Relaxed structures: BaCa3Ir

In BaCa3Ir, one Ba atom in 7 was replaced by K, Sr or Cs. All runs used one cell of 35 atoms, in which the atoms and the lattice relaxed.

BaCa3Ir (R-3m), relaxed in r2SCAN:
{"group": "R-3m", "cell": {"a": 8.041, "c": 9.833}, "sites": [["Ba", "3a", 0, 0, 0], ["Ca", "9e", 0, 0.5, 0], ["Ir", "3b", 0, 0, 0.5]]}

BaCa3Ir (R-3m), relaxed in PBEsol:
{"group": "R-3m", "cell": {"a": 7.93, "c": 9.697}, "sites": [["Ba", "3a", 0, 0, 0], ["Ca", "9e", 0, 0.5, 0], ["Ir", "3b", 0, 0, 0.5]]}

K substituting for Ba in BaCa3Ir (R-3m), 1 in 7, relaxed in r2SCAN:
{"group": "R-3", "cell": {"a": 21.271, "c": 9.846}, "sites": [["Ba", "18f", 0.0471, 0.8077, 0.6634], ["Ca", "9e", 0, 0.5, 0], ["Ca", "18f", 0.0235, 0.9048, 0.333], ["Ca", "18f", 0.0235, 0.4057, 0.3355], ["Ca", "18f", 0.071, 0.2131, 0.9999], ["Ir", "3b", 0, 0, 0.5], ["Ir", "18f", 0.0478, 0.8095, 0.1666], ["K", "3a", 0, 0, 0]]}

K substituting for Ba in BaCa3Ir (R-3m), 1 in 7, relaxed in PBEsol:
{"group": "R-3", "cell": {"a": 20.987, "c": 9.712}, "sites": [["Ba", "18f", 0.0472, 0.8081, 0.6639], ["Ca", "9e", 0, 0.5, 0], ["Ca", "18f", 0.0235, 0.4055, 0.3352], ["Ca", "18f", 0.0236, 0.9047, 0.3332], ["Ca", "18f", 0.0711, 0.2135, 0], ["Ir", "3b", 0, 0, 0.5], ["Ir", "18f", 0.0477, 0.8095, 0.1667], ["K", "3a", 0, 0, 0]]}

Sr substituting for Ba in BaCa3Ir (R-3m), 1 in 7, relaxed in r2SCAN:
{"group": "R-3", "cell": {"a": 21.244, "c": 9.831}, "sites": [["Ba", "18f", 0.0479, 0.8097, 0.666], ["Ca", "9e", 0, 0.5, 0], ["Ca", "18f", 0.0236, 0.4047, 0.3337], ["Ca", "18f", 0.0237, 0.9055, 0.3312], ["Ca", "18f", 0.0708, 0.2128, 0.0003], ["Ir", "3b", 0, 0, 0.5], ["Ir", "18f", 0.0477, 0.8094, 0.1669], ["Sr", "3a", 0, 0, 0]]}

Sr substituting for Ba in BaCa3Ir (R-3m), 1 in 7, relaxed in PBEsol:
{"group": "R-3", "cell": {"a": 20.96, "c": 9.696}, "sites": [["Ba", "18f", 0.0479, 0.8096, 0.6658], ["Ca", "9e", 0, 0.5, 0], ["Ca", "18f", 0.0236, 0.4047, 0.3338], ["Ca", "18f", 0.0237, 0.9054, 0.3313], ["Ca", "18f", 0.0708, 0.2128, 0.0002], ["Ir", "3b", 0, 0, 0.5], ["Ir", "18f", 0.0477, 0.8094, 0.1668], ["Sr", "3a", 0, 0, 0]]}

Cs substituting for Ba in BaCa3Ir (R-3m), 1 in 7, relaxed in r2SCAN:
{"group": "R-3", "cell": {"a": 21.322, "c": 9.856}, "sites": [["Ba", "18f", 0.0472, 0.8077, 0.6647], ["Ca", "9e", 0, 0.5, 0], ["Ca", "18f", 0.0237, 0.4056, 0.3345], ["Ca", "18f", 0.0238, 0.9038, 0.3363], ["Ca", "18f", 0.0719, 0.2155, 0.9997], ["Cs", "3a", 0, 0, 0], ["Ir", "3b", 0, 0, 0.5], ["Ir", "18f", 0.0476, 0.8097, 0.1665]]}

Cs substituting for Ba in BaCa3Ir (R-3m), 1 in 7, relaxed in PBEsol:
{"group": "R-3", "cell": {"a": 21.024, "c": 9.717}, "sites": [["Ba", "18f", 0.0473, 0.8081, 0.6657], ["Ca", "9e", 0, 0.5, 0], ["Ca", "18f", 0.0239, 0.4054, 0.3339], ["Ca", "18f", 0.0239, 0.9039, 0.336], ["Ca", "18f", 0.0719, 0.2155, 0.9998], ["Cs", "3a", 0, 0, 0], ["Ir", "3b", 0, 0, 0.5], ["Ir", "18f", 0.0476, 0.8096, 0.1665]]}
